Relaxed structures: W2SSe3

One point defect at a time was put into W2SSe3: Se vacancy (site 2 of 3); W vacancy (next to 3 S and 3 Se); S-on-W antisite (next to 6 Se). The perfect cell has 24 atoms. Its lattice was held, and the atoms relaxed.

W2SSe3 (Pmn21), relaxed in r2SCAN+D3(BJ) (VASP):
{"group": "Pmn2_1", "cell": {"a": 3.266, "b": 12.963, "c": 5.65}, "sites": [["S", "2a", 0, 0.8838, 0.3335], ["Se", "2a", 0, 0.1311, 0.3328], ["Se", "2a", 0, 0.3704, 0.6676], ["Se", "2a", 0, 0.6294, 0.6661], ["W", "2a", 0, 0.4998, 0.3335], ["W", "2a", 0, 0, 0.6665]]}

W2SSe3 (Pmn21), relaxed in rev-vdW-DF2 (VASP):
{"group": "Pmn2_1", "cell": {"a": 3.268, "b": 12.983, "c": 5.654}, "sites": [["S", "2a", 0, 0.8828, 0.3336], ["Se", "2a", 0, 0.1325, 0.3327], ["Se", "2a", 0, 0.3689, 0.6677], ["Se", "2a", 0, 0.6309, 0.666], ["W", "2a", 0, 0, 0.6665], ["W", "2a", 0, 0.4997, 0.3334]]}

A neutral Se vacancy (site 2 of 3) in W2SSe3 (Pmn21), 24-atom cell, relaxed in r2SCAN+D3(BJ) (VASP):
23
Lattice="-3.2656 0 -5.65 3.2656 0 -5.65 0 -12.9633 0" pbc="T T T"
Se 0.002 -8.167 -9.456
W 0.001 -12.948 -9.386
Se -0.03 -4.854 -9.43
Se 0.006 -11.247 -7.498
W 0.084 -6.493 -7.518
S -0.002 -1.491 -7.506
Se -1.633 -4.851 -6.661
W 1.633 -12.953 -6.561
W -1.633 -12.946 -6.562
Se -1.633 -8.162 -6.618
Se 1.633 -4.741 -6.63
W 1.633 -6.491 -4.84
S -1.633 -11.442 -4.68
S 1.633 -11.445 -4.681
W -1.633 -6.502 -4.741
Se -1.633 -1.686 -4.678
Se 1.633 -1.686 -4.673
Se -0.002 -8.167 -3.806
Se 0.03 -4.854 -3.78
W -0.001 -12.948 -3.736
W -0.084 -6.493 -1.868
S 0.002 -1.491 -1.856
Se -0.006 -11.247 -1.848

A neutral Se vacancy (site 2 of 3) in W2SSe3 (Pmn21), 24-atom cell, relaxed in rev-vdW-DF2 (VASP):
23
Lattice="-3.2682 0 -5.6542 3.2682 0 -5.6542 0 -12.9833 0" pbc="T T T"
Se 0.001 -8.198 -9.462
W 0.001 -12.969 -9.393
Se -0.031 -4.846 -9.435
Se 0.006 -11.248 -7.504
W 0.088 -6.505 -7.52
S -0.002 -1.509 -7.513
Se -1.634 -4.842 -6.666
W -1.634 -12.968 -6.568
W 1.634 -12.976 -6.566
Se -1.634 -8.192 -6.623
Se 1.634 -4.721 -6.634
W 1.634 -6.501 -4.848
S 1.634 -11.451 -4.686
S -1.634 -11.447 -4.685
W -1.634 -6.512 -4.743
Se -1.634 -1.708 -4.682
Se 1.634 -1.708 -4.677
Se -0.001 -8.198 -3.808
Se 0.031 -4.846 -3.781
W -0.001 -12.969 -3.739
W -0.088 -6.505 -1.866
S 0.002 -1.509 -1.858
Se -0.006 -11.248 -1.85

A neutral W vacancy (next to 3 S and 3 Se) in W2SSe3 (Pmn21), 24-atom cell, relaxed in r2SCAN+D3(BJ) (VASP):
23
Lattice="-3.2656 0 -5.65 3.2656 0 -5.65 0 -12.9633 0" pbc="T T T"
W -0.104 -12.951 -9.415
Se -0.001 -8.152 -9.421
Se 0.004 -4.8 -9.408
Se -0.233 -11.175 -7.694
W 0.001 -6.476 -7.529
S 0.059 -1.374 -7.42
Se 1.633 -8.155 -6.586
Se -1.633 -8.143 -6.579
Se -1.633 -4.788 -6.593
Se 1.633 -4.79 -6.593
W -1.633 -0.076 -6.636
S 1.633 -11.726 -5.02
S -1.633 -11.526 -4.712
W -1.633 -6.47 -4.705
W 1.633 -6.468 -4.706
Se -1.633 -1.664 -4.642
Se 1.633 -1.899 -4.365
W 0.104 -12.951 -3.765
Se 0.001 -8.152 -3.771
Se -0.004 -4.8 -3.758
Se 0.233 -11.175 -2.044
W -0.001 -6.476 -1.879
S -0.059 -1.374 -1.77

A neutral W vacancy (next to 3 S and 3 Se) in W2SSe3 (Pmn21), 24-atom cell, relaxed in rev-vdW-DF2 (VASP):
23
Lattice="-3.2682 0 -5.6542 3.2682 0 -5.6542 0 -12.9833 0" pbc="T T T"
W -0.093 -12.972 -9.433
Se -0.001 -8.183 -9.426
Se 0.004 -4.787 -9.411
Se -0.225 -11.182 -7.693
W 0.001 -6.486 -7.531
S 0.066 -1.385 -7.431
Se -1.634 -8.174 -6.58
Se 1.634 -8.186 -6.587
Se -1.634 -4.774 -6.595
Se 1.634 -4.777 -6.596
W -1.634 -0.075 -6.627
S 1.634 -11.736 -5.037
S -1.634 -11.524 -4.718
W -1.634 -6.478 -4.706
W 1.634 -6.477 -4.707
Se -1.634 -1.692 -4.646
Se 1.634 -1.914 -4.382
W 0.093 -12.972 -3.779
Se 0.001 -8.183 -3.772
Se -0.004 -4.787 -3.757
Se 0.225 -11.182 -2.038
W -0.001 -6.486 -1.877
S -0.066 -1.385 -1.777

A neutral S-on-W antisite (next to 6 Se) in W2SSe3 (Pmn21), 24-atom cell, relaxed in r2SCAN+D3(BJ) (VASP):
24
Lattice="-3.2656 0 -5.65 3.2656 0 -5.65 0 -12.9633 0" pbc="T T T"
Se -0.046 -4.829 -9.536
W 0.001 -12.95 -9.417
Se -0.123 -8.258 -9.449
W -0.081 -6.474 -7.609
Se -0.005 -11.248 -7.531
S 0.003 -1.493 -7.538
Se -1.633 -4.707 -6.75
Se 1.633 -8.15 -6.682
Se 1.633 -4.826 -6.687
W -1.633 -12.953 -6.595
W 1.633 -12.947 -6.596
Se -1.633 -8.022 -6.515
W 1.633 -6.497 -4.803
S -1.633 -11.447 -4.713
S 1.633 -11.447 -4.712
Se -1.633 -1.688 -4.708
Se 1.633 -1.688 -4.708
S -1.633 -6.61 -3.875
Se 0.046 -4.829 -3.886
W -0.001 -12.95 -3.767
Se 0.123 -8.258 -3.799
W 0.081 -6.474 -1.959
Se 0.005 -11.248 -1.881
S -0.003 -1.493 -1.888

A neutral S-on-W antisite (next to 6 Se) in W2SSe3 (Pmn21), 24-atom cell, relaxed in rev-vdW-DF2 (VASP):
24
Lattice="-3.2682 0 -5.6542 3.2682 0 -5.6542 0 -12.9833 0" pbc="T T T"
Se -0.145 -8.311 -9.45
Se -0.054 -4.809 -9.545
W 0 -12.966 -9.424
W -0.081 -6.486 -7.618
Se -0.006 -11.244 -7.536
S 0.003 -1.507 -7.545
Se -1.634 -4.693 -6.753
Se 1.634 -8.187 -6.699
Se 1.634 -4.815 -6.705
W -1.634 -12.972 -6.6
W 1.634 -12.965 -6.603
Se -1.634 -8.036 -6.486
W 1.634 -6.507 -4.82
S -1.634 -11.449 -4.717
S 1.634 -11.449 -4.718
Se -1.634 -1.706 -4.711
Se 1.634 -1.706 -4.714
S -1.634 -6.635 -3.865
Se 0.054 -4.809 -3.891
W 0 -12.966 -3.77
Se 0.145 -8.311 -3.796
W 0.081 -6.486 -1.963
Se 0.006 -11.244 -1.882
S -0.003 -1.507 -1.891
